Tetragonal CaLa4Te5 from first principles

The starting structure is a calculated one from the Alexandria database (agm003652886).

Structure relaxed by r2SCAN in our DFT code. Also run on that structure: the hybrid HSE06 (our DFT code). Relaxed separately: PBEsol (our DFT code) and the machine-learned potential PET-MAD-S 1.6.

Computing times, on virtual CPUs of a shared AMD EPYC server
Method | k-points | One run
r2SCAN (our DFT code) | 7×7×7 | 1.9 min on 1 CPU
r2SCAN (VASP) | 7×7×7 | not given
PBEsol (our DFT code) | 7×7×7 | 86 s on 1 CPU
HSE06 (our DFT code) | 7×7×7 | 52 s on 16 CPUs
HISS (our DFT code) | 7×7×7 | 98 s on 16 CPUs
PET-MAD-S 1.6 | n/a | under 1 s on 1 CPU
One run is the wall time to compute the 10-atom cell from scratch, at fixed geometry with those k-points, plus any analysis of its bands, orbitals and charges, which differs between methods.

HSE06 tends to make a metal's bands too wide and its moments too large, so a GGA is often nearer to measurement. The density of states is a broadened average over interpolated bands, and can be 20% or more from the value at the Fermi level itself.

The crystal is tetragonal (I4/mmm). Its primitive cell in extended XYZ format, in Å:
10
Lattice="0 -4.5722 0 -4.5722 0 0 -2.2861 -2.2861 -16.2216" pbc="T T T"
Ca 0 0 0
Te -2.286 -2.286 0
Te -2.286 -2.286 -13.064
Te -4.572 -4.572 -3.157
Te -2.286 -2.286 -6.523
Te -4.572 -4.572 -9.699
La -2.286 -2.286 -9.771
La -4.572 -4.572 -6.451
La -2.286 -2.286 -3.3
La -4.572 -4.572 -12.921

At 0 K, PBEsol finds no imaginary vibration at the zone centre.

Property | r2SCAN | HSE06 | PBEsol | PET-MAD-S 1.6
Formation energy (eV/atom) | −1.846 | n/a | −1.606 | −1.849
Volume per atom (Å³) | 33.91 | n/a | 32.33 | 33.50
Bulk modulus (GPa) | n/a | n/a | 57 | 53
Density of states at E_F (states/eV per atom) | 0.59 | 0.46 | 0.59 | n/a
Shear modulus (GPa) | n/a | n/a | 26 | 22
Debye temperature from elasticity (K) | n/a | n/a | 211 | 196
Highest phonon at Γ (cm⁻¹) | n/a | n/a | 180 | 170

It has no band gap in r2SCAN. It has none in HSE06 or HISS either.